Relaxed structures: In5N2PAs2

In In5N2PAs2, a fraction x of the As atoms was replaced by Sb. Every composition used one cell of 10 atoms with 2 of these sites, and the atoms and the lattice relaxed.

In5N2PAs2 (Imm2), relaxed in N12 (VASP):
{"group": "Imm2", "cell": {"a": 3.924, "b": 20.005, "c": 5.503}, "sites": [["As", "4d", 0, 0.3862, 0.9972], ["In", "2b", 0, 0.5, 0.7809], ["In", "4d", 0, 0.1133, 0.7974], ["In", "4d", 0, 0.284, 0.6981], ["N", "4d", 0, 0.2086, 0.9898], ["P", "2a", 0, 0, 0.0042]]}

In5N2PAs2 (Imm2), relaxed in HSE06 (our DFT code):
{"group": "Imm2", "cell": {"a": 3.94, "b": 20.136, "c": 5.505}, "sites": [["As", "4d", 0, 0.3856, 0.9966], ["In", "2b", 0, 0.5, 0.7843], ["In", "4d", 0, 0.1139, 0.7989], ["In", "4d", 0, 0.2835, 0.6958], ["N", "4d", 0, 0.2091, 0.9893], ["P", "2a", 0, 0, 0.0046]]}

In5N2PSbAs (Cm), relaxed in r2SCAN (our DFT code):
{"group": "Cm", "cell": {"a": 21.243, "b": 3.981, "c": 5.615, "beta": 105.01}, "sites": [["As", "2a", 0.1181, 0.5, 0.6205], ["In", "2a", 0.0076, 0.5, 0.7298], ["In", "2a", 0.1131, 0, 0.3196], ["In", "2a", 0.2161, 0.5, 0.0279], ["In", "2a", 0.2773, 0, 0.5889], ["In", "2a", 0.3846, 0.5, 0.0518], ["N", "2a", 0.2069, 0, 0.2205], ["N", "2a", 0.2872, 0.5, 0.7988], ["P", "2a", 0.0019, 0, 0.9977], ["Sb", "2a", 0.3871, 0, 0.3945]]}

In5N2PSbAs (Cm), relaxed in N12 (VASP):
{"group": "Cm", "cell": {"a": 21.12, "b": 3.914, "c": 5.644, "beta": 105.23}, "sites": [["As", "2a", 0.1182, 0.5, 0.6208], ["In", "2a", 0.0082, 0.5, 0.7315], ["In", "2a", 0.1125, 0, 0.3197], ["In", "2a", 0.2159, 0.5, 0.027], ["In", "2a", 0.2767, 0, 0.5881], ["In", "2a", 0.3854, 0.5, 0.0473], ["N", "2a", 0.2065, 0, 0.2212], ["N", "2a", 0.2872, 0.5, 0.7999], ["P", "2a", 0.0022, 0, 0.9976], ["Sb", "2a", 0.3873, 0, 0.3971]]}

In5N2PSbAs (Cm), relaxed in HSE06 (our DFT code):
{"group": "Cm", "cell": {"a": 21.187, "b": 3.982, "c": 5.596, "beta": 105.03}, "sites": [["As", "2a", 0.1178, 0.5, 0.6201], ["In", "2a", 0.0072, 0.5, 0.7304], ["In", "2a", 0.1132, 0, 0.3196], ["In", "2a", 0.2162, 0.5, 0.027], ["In", "2a", 0.2777, 0, 0.5885], ["In", "2a", 0.3846, 0.5, 0.0539], ["N", "2a", 0.2069, 0, 0.2207], ["N", "2a", 0.2873, 0.5, 0.7987], ["P", "2a", 0.0019, 0, 0.9976], ["Sb", "2a", 0.387, 0, 0.3935]]}

In5N2PSb2 (Imm2), relaxed in PBEsol (our DFT code):
{"group": "Imm2", "cell": {"a": 3.844, "b": 21.243, "c": 5.706}, "sites": [["In", "2b", 0, 0.5, 0.2236], ["In", "4d", 0, 0.1156, 0.1559], ["In", "4d", 0, 0.2763, 0.3202], ["N", "4d", 0, 0.2124, 0.0172], ["P", "2a", 0, 0, 0.0063], ["Sb", "4d", 0, 0.3827, 0.0167]]}

In5N2PSb2 (Imm2), relaxed in HSE06 (our DFT code):
{"group": "Imm2", "cell": {"a": 4.045, "b": 20.748, "c": 5.676}, "sites": [["In", "2b", 0, 0.5, 0.7698], ["In", "4d", 0, 0.1147, 0.8238], ["In", "4d", 0, 0.2781, 0.6821], ["N", "4d", 0, 0.2107, 0.9856], ["P", "2a", 0, 0, 0.0054], ["Sb", "4d", 0, 0.3834, 0.9958]]}
